Relaxed structures: PbSn2Te3

In PbSn2Te3, a fraction x of the Te atoms was replaced by Se. Every composition used one cell of 12 atoms with 6 of these sites, and the atoms and the lattice relaxed.

Pb2Sn4Te3Se3 (C2/m), relaxed in PBEsol (doubtful: it relaxed to a cell whose proportions differ from the given one's by over 8%):
{"group": "C2/m", "cell": {"a": 7.531, "b": 13.143, "c": 7.551, "beta": 109.59}, "sites": [["Pb", "4i", 0.2237, 0.5, 0.7411], ["Se", "2b", 0, 0.5, 0], ["Se", "4h", 0, 0.3195, 0.5], ["Sn", "8j", 0.2414, 0.3339, 0.2552], ["Te", "2c", 0, 0, 0.5], ["Te", "4g", 0, 0.1634, 0]]}

Pb2Sn4TeSe5 (C2), relaxed in PBEsol (doubtful: it relaxed to a cell whose proportions differ from the given one's by over 8%):
{"group": "C2", "cell": {"a": 7.405, "b": 12.87, "c": 7.413, "beta": 109.57}, "sites": [["Pb", "4c", 0.2426, 0.2437, 0.2444], ["Se", "2a", 0, 0.073, 0], ["Se", "2a", 0, 0.4233, 0], ["Se", "2a", 0, 0.7566, 0], ["Se", "2b", 0, 0.2496, 0.5], ["Se", "2b", 0, 0.5807, 0.5], ["Sn", "4c", 0.2419, 0.4148, 0.756], ["Sn", "4c", 0.2424, 0.5892, 0.2444], ["Te", "2b", 0, 0.9215, 0.5]]}

PbSn2Se3 (C2/m), relaxed in r2SCAN:
{"group": "C2/m", "cell": {"a": 7.431, "b": 12.88, "c": 4.288, "beta": 125.23}, "sites": [["Pb", "2a", 0, 0, 0], ["Se", "2d", 0, 0.5, 0.5], ["Se", "4h", 0, 0.1718, 0.5], ["Sn", "4g", 0, 0.3342, 0]]}

PbSn2Se3 (C2/m), relaxed in PBEsol (doubtful: it relaxed to a cell whose proportions differ from the given one's by over 8%):
{"group": "C2/m", "cell": {"a": 7.345, "b": 12.731, "c": 4.237, "beta": 125.22}, "sites": [["Pb", "2a", 0, 0, 0], ["Se", "2d", 0, 0.5, 0.5], ["Se", "4h", 0, 0.1718, 0.5], ["Sn", "4g", 0, 0.3345, 0]]}
